Ac2NOCl (I-4m2)

This crystal was built from Ac2NOBr (I-4m2) by replacing Br by Cl.

Method
Structure relaxed by r2SCAN in our DFT code. Also run on that structure: the hybrid HSE06 (our DFT code). Relaxed separately: PBEsol (our DFT code) and the machine-learned potential MACE-MPA-0.

Computing times, on virtual CPUs of a shared AMD EPYC server
Method | k-points | One run
r2SCAN (our DFT code) | 7×7×7 | 65 s on 1 CPU
PBEsol (our DFT code) | 7×7×7 | 50 s on 1 CPU
r2SCAN+rVV10 (our DFT code) | 7×7×7 | 35 s on 1 CPU
MS0 (VASP) | 7×7×7 | not given
DD-RSH-CAM (VASP) | 4×4×4 | not given
HSE06 (our DFT code) | 4×4×4 | 64 s on 2 CPUs
MACE-MPA-0 | n/a | under 1 s on 1 CPU
One run is the wall time to compute the 5-atom cell from scratch, at fixed geometry with those k-points, plus any analysis of its bands, orbitals and charges, which differs between methods. One run of DD-RSH-CAM (VASP) leaves out the run for its permittivity. Semilocal runs correct the energies, forces and stresses of HSE06 (our DFT code) for a coarse k-mesh, and a single run's time leaves them out.

Spin-orbit coupling is left out of the properties listed below, though the crystal holds Ac. The HSE06 k-mesh is coarse, which can put its gap about 0.05 eV off.

Structure
data_Ac2NOCl
_symmetry_space_group_name_H-M 'I-4m2'
_symmetry_Int_Tables_number 119
_cell_length_a 4.235
_cell_length_b 4.235
_cell_length_c 13.467
_cell_angle_alpha 90
_cell_angle_beta 90
_cell_angle_gamma 90
loop_
_atom_site_label
_atom_site_fract_x
_atom_site_fract_y
_atom_site_fract_z
N1 0.5 0 0.25
O1 0 0.5 0.25
Cl1 0 0 0
Ac1 0 0 0.3396

Properties
Property | Method and value
Band gap (eV) | r2SCAN gives 1.37, HSE06 gives 1.80, PBEsol gives 0.96
Formation energy (eV/atom) | r2SCAN gives −2.574, PBEsol gives −2.340, MACE-MPA-0 gives −2.416
Volume per atom (Å³) | r2SCAN gives 24.15, PBEsol gives 23.16, MACE-MPA-0 gives 26.18
Harmonic-mean electron mass (m_e) | r2SCAN gives 0.418, HSE06 gives 0.410, PBEsol gives 0.364
Harmonic-mean hole mass (m_e) | r2SCAN gives 1.40, HSE06 gives 1.32, PBEsol gives 1.34
Long-wavelength refractive index | r2SCAN gives 2.15, PBEsol gives 2.30

In r2SCAN the gap is indirect; the valence edge is mainly N p. The hybrid DD-RSH-CAM in the program VASP disagrees on the band gap, giving 2.43 eV.

Stability
At 0 K, r2SCAN finds a vibration that is very soft or unstable.